Relaxed structures: Hf3ZrC2S2

In Hf3ZrC2S2, every C atom was replaced by B, N or O. Each began in the structure of Hf3ZrC2S2, and the atoms and the lattice relaxed within its symmetry.

Hf3ZrB2S2 (P3m1), relaxed in PBEsol:
{"group": "P3m1", "cell": {"a": 3.453, "c": 12.056}, "sites": [["B", "1c", "2/3", "1/3", 0.3982], ["B", "1c", "2/3", "1/3", 0.9016], ["Hf", "1a", 0, 0, 0.0055], ["Hf", "1a", 0, 0, 0.294], ["Hf", "1b", "1/3", "2/3", 0.5029], ["S", "1a", 0, 0, 0.6463], ["S", "1b", "1/3", "2/3", 0.1497], ["Zr", "1b", "1/3", "2/3", 0.7935]]}

Hf3ZrN2S2 (P3m1), relaxed in PBEsol:
{"group": "P3m1", "cell": {"a": 3.321, "c": 11.851}, "sites": [["Hf", "1a", 0, 0, 0.3002], ["Hf", "1a", 0, 0, 0.9978], ["Hf", "1b", "1/3", "2/3", 0.4968], ["N", "1c", "2/3", "1/3", 0.3984], ["N", "1c", "2/3", "1/3", 0.9044], ["S", "1a", 0, 0, 0.6453], ["S", "1b", "1/3", "2/3", 0.1496], ["Zr", "1b", "1/3", "2/3", 0.7993]]}

Hf3ZrO2S2 (P3m1), unstable to distortion according to a learned potential, relaxed in PBEsol:
{"group": "P3m1", "cell": {"a": 3.165, "c": 12.872}, "sites": [["Hf", "1a", 0, 0, 0.0104], ["Hf", "1a", 0, 0, 0.2871], ["Hf", "1b", "1/3", "2/3", 0.5099], ["O", "1c", "2/3", "1/3", 0.3983], ["O", "1c", "2/3", "1/3", 0.9019], ["S", "1a", 0, 0, 0.647], ["S", "1b", "1/3", "2/3", 0.1488], ["Zr", "1b", "1/3", "2/3", 0.7883]]}

Hf3ZrN2S2 (P3m1), held on the lattice of Hf3ZrC2S2, relaxed in r2SCAN:
{"group": "P3m1", "cell": {"a": 3.39, "c": 12.072}, "sites": [["Hf", "1a", 0, 0, 0.3023], ["Hf", "1a", 0, 0, 0.9957], ["Hf", "1b", "1/3", "2/3", 0.4947], ["N", "1c", "2/3", "1/3", 0.3981], ["N", "1c", "2/3", "1/3", 0.9069], ["S", "1a", 0, 0, 0.6437], ["S", "1b", "1/3", "2/3", 0.1499], ["Zr", "1b", "1/3", "2/3", 0.8004]]}

Hf3ZrN2S2 (P3m1), held on the lattice of Hf3ZrC2S2, relaxed in PBEsol:
{"group": "P3m1", "cell": {"a": 3.354, "c": 11.998}, "sites": [["Hf", "1a", 0, 0, 0.3011], ["Hf", "1a", 0, 0, 0.997], ["Hf", "1b", "1/3", "2/3", 0.4961], ["N", "1c", "2/3", "1/3", 0.3984], ["N", "1c", "2/3", "1/3", 0.9047], ["S", "1a", 0, 0, 0.6449], ["S", "1b", "1/3", "2/3", 0.1497], ["Zr", "1b", "1/3", "2/3", 0.7999]]}
